Sc2AsPSe8 (C2)

This crystal was derived from AuPSe4 (P-1) by replacing 50% of the P by As in an ordered pattern, then replacing Au by Sc.

Method
Structure relaxed by rVV10 in our DFT code. Relaxed separately: the hybrid HSE06+D3(BJ) (our DFT code) and the machine-learned potential SevenNet-0+D3(BJ).

Computing times, on virtual CPUs of a shared AMD EPYC server
Method | k-points | One run
rVV10 (our DFT code) | 4×3×4 | 59 s on 1 CPU
r2SCAN+D3(BJ) (our DFT code) | 4×3×4 | 64 s on 1 CPU
PBE0 (VASP) | 2×2×2 | not given
HSE06+D3(BJ) (our DFT code) | 3×2×3 | 93 s on 2 CPUs
HSE06+D3(BJ) (VASP) | 2×2×2 | not given
SevenNet-0+D3(BJ) | n/a | under 1 s on 1 CPU
One run is the wall time to compute the 12-atom cell from scratch, at fixed geometry with those k-points, plus any analysis of its bands, orbitals and charges, which differs between methods. Semilocal runs correct the energies, forces and stresses of HSE06+D3(BJ) (our DFT code) for a coarse k-mesh, and a single run's time leaves them out.

The formation energy's elemental references include orthorhombic P. HSE06+D3(BJ) (our DFT code): In tests on layered crystals, this functional made a layer's own lattice about 1% too small, and put the layers about 3% too close. The HSE06+D3(BJ) k-mesh is coarse, which can put its gap about 0.05 eV off. The geometry comes from the rVV10 functional, which tends to make lattice constants too large, by up to about 3%.

Structure
The crystal is monoclinic, C2 (No. 5), with a = 10.095 Å, b = 7.853 Å, c = 7.884 Å, β = 92.1°. Its sites are As 2b (0, 0.379, 1/2); P 2a (0, 0.628, 0); Se 4c (0.3030, 0.988, 0.026), 4c (0.2829, 0.018, 0.520), 4c (0.0071, 0.184, 0.736), 4c (0.0111, 0.802, 0.227); Sc 4c (0.2488, 0.255, 0.251). Sc has 6 Se at 2.65 to 2.88 Å; As has 4 Se at 2.41 to 2.46 Å; P has 4 Se at 2.25 to 2.29 Å.

Properties
Property | rVV10 | HSE06+D3(BJ) | SevenNet-0+D3(BJ)
Band gap (eV) | 0.16 | 1.14 | n/a
Formation energy (eV/atom) | −0.583 | −0.734 | −0.680
Volume per atom (Å³) | 26.03 | 24.07 | 24.00
Bulk modulus (GPa) | 32 | n/a | 29
Shear modulus (GPa) | 16 | n/a | 11
Debye temperature from elasticity (K) | 211 | n/a | 172

Local-orbital LDA in the program CP2K has no result, as its relaxation didn't settle in 14 steps.

Stability
At 0 K, rVV10 finds no imaginary vibration at the zone centre.